Relaxed structures: CoSi2

Biaxial strain was applied to CoSi2 in the (001) plane. Positive strain is tensile. The atoms and the rest of the lattice relaxed, so that the only stress is the imposed one.

CoSi2 (Fm-3m), -0.8% biaxial strain in the (001) plane, relaxed in PBEsol (VASP):
{"group": "I4/mmm", "cell": {"a": 3.727, "c": 5.366}, "sites": [["Co", "2a", 0, 0, 0], ["Si", "4d", 0, 0.5, 0.25]]}

CoSi2 (Fm-3m), +0.8% biaxial strain in the (001) plane, relaxed in PBEsol (VASP):
{"group": "I4/mmm", "cell": {"a": 3.787, "c": 5.263}, "sites": [["Co", "2a", 0, 0, 0], ["Si", "4d", 0, 0.5, 0.25]]}

CoSi2 (Fm-3m), +1.6% biaxial strain in the (001) plane, relaxed in PBEsol (VASP):
{"group": "I4/mmm", "cell": {"a": 3.817, "c": 5.217}, "sites": [["Co", "2a", 0, 0, 0], ["Si", "4d", 0, 0.5, 0.25]]}

CoSi2 (Fm-3m), +1.6% biaxial strain in the (001) plane, other dimensions held, relaxed in PBEsol (VASP):
{"group": "I4/mmm", "cell": {"a": 3.817, "c": 5.313}, "sites": [["Co", "2a", 0, 0, 0], ["Si", "4d", 0, 0.5, 0.25]]}
